Crystal record: Ba3FeN3 (P63/m)

The starting structure is Materials Project mp-8306.

How was it computed?
VASP relaxed the cell in PBEsol, with PBE PAW potentials (N, Fe, Ba_sv), a 520 eV cutoff, Gaussian smearing of 0.1 eV. That geometry also served for r2SCAN+rVV10 (VASP). A copy was also relaxed with the machine-learned potential MACE-MPA-0.

Computing times, on virtual CPUs of a shared server
Method | k-points | One run
PBEsol (VASP) | 4×4×5 | 3.3 min on 6 CPUs
r2SCAN+rVV10 (VASP) | 4×4×5 | 9.4 min on 6 CPUs
MACE-MPA-0 | n/a | under 1 s on 1 CPU
One run is the wall time to compute the 14-atom cell from scratch, at fixed geometry with those k-points, plus any analysis of its bands, orbitals and charges, which differs between methods.

Bulk Ba3FeN3 was computed with one antiparallel order, which can lower its symmetry. At its relaxed geometry under PBEsol, the parallel order ends about 25 meV per magnetic atom higher, and no other order was tried. The k-mesh alone can make changes of about 3% in the density of states, so its trend here is hardly resolved.

Where are the atoms?
The crystal is hexagonal (P63/m). Its primitive cell in fractional coordinates:
a, b, c = 7.961, 7.961, 5.577 Å; α, β, γ = 90°, 90°, 120°
N 0.5567 0.875 0.25
N 0.6817 0.5567 0.75
N 0.875 0.3183 0.75
N 0.125 0.6817 0.25
N 0.3183 0.4433 0.25
N 0.4433 0.125 0.75
Fe 0.6667 0.3333 0.75
Fe 0.3333 0.6667 0.25
Ba 0.7255 0.6361 0.25
Ba 0.0894 0.7255 0.75
Ba 0.6361 0.9106 0.75
Ba 0.3639 0.0894 0.25
Ba 0.9106 0.2745 0.25
Ba 0.2745 0.3639 0.75

What does the calculation predict?
Method | Band gap (eV) | Formation energy (eV/atom) | Volume per atom (Å³) | Bulk modulus (GPa)
PBEsol | 0.00 | −0.659 | 21.87 | n/a
MACE-MPA-0 | n/a | −0.601 | 23.15 | 45
r2SCAN+rVV10 | 0.27 | n/a | n/a | n/a

It has no band gap in PBEsol. Local-orbital PBEsol in the program SIESTA disagrees on the formation energy, giving −0.935 eV/atom.

What is known of its stability?
At 0 K, MACE-MPA-0 finds no imaginary vibration in a supercell of 28 atoms.